Crystal record: Ga2BNAs2 (P3m1)

Ga2BNAs2 was built from Ga2AlNP2 (P3m1; itself made from GaP by substitution) by replacing P by As, then replacing Al by B.

Method
The geometry is from r2SCAN (VASP, 520 eV cutoff) under symmetry constraints. Values from PBEsol (VASP), the machine-learned potential PET-OMat-S and vdW-DF2 (VASP) follow a separate relaxation.

Computing times, on virtual CPUs of a shared AMD EPYC server
Method | k-points | One run
r2SCAN (VASP) | 10×10×2 | 2.5 min on 2 CPUs
PBEsol (VASP) | 10×10×2 | 2.5 min on 1 CPU
vdW-DF2 (VASP) | 10×10×2 | 3.8 min on 1 CPU
r2SCAN+D4 (VASP) | 10×10×2 | 6.8 min on 2 CPUs
HSE06 (VASP) | 10×10×2 | 24 min on 16 CPUs
PET-OMat-S | n/a | under 1 s on 1 CPU
One run is the wall time to compute the 12-atom cell from scratch, at fixed geometry with those k-points, plus any analysis of its bands, orbitals and charges, which differs between methods. HSE06 (VASP) takes its exact exchange from every second k-point along each axis.

vdW-DF2 is the second nonlocal van der Waals functional, made for molecules. The density of states is a broadened average over interpolated bands, and can be 20% or more from the value at the Fermi level itself.

Structure
The crystal is trigonal (P3m1). Its primitive cell in POSCAR format:
Ga2BNAs2
1.0
3.5131 0 0
-1.7565 3.0424 0
0 0 17.7383
N B As Ga
2 2 4 4
Direct
0.3333 0.6667 0.1018
0.3333 0.6667 0.7984
0.3333 0.6667 0.0132
0.6667 0.3333 0.5089
0.6667 0.3333 0.2717
0.6667 0.3333 0.6259
0.3333 0.6667 0.4711
0.6667 0.3333 0.9691
0.6667 0.3333 0.134
0.3333 0.6667 0.3339
0.6667 0.3333 0.8307
0.3333 0.6667 0.6893

Properties
Formation energy (eV/atom): r2SCAN gives −0.122, PBEsol gives −0.057, PET-OMat-S gives −0.034, vdW-DF2 gives 0.058
Volume per atom (Å³): r2SCAN gives 15.80, PBEsol gives 15.68, PET-OMat-S gives 16.24, vdW-DF2 gives 17.64
Bulk modulus (GPa): PET-OMat-S gives 94
Density of states within 0.4 eV of E_F (states/eV per atom): r2SCAN gives 0.07, PBEsol gives 0.12, vdW-DF2 gives 0.13

It has no band gap in r2SCAN. It has none in HSE06 either.

Stability
At 0 K, PET-OMat-S finds it unstable, with imaginary vibration in a supercell of 48 atoms (down to 55i cm⁻¹).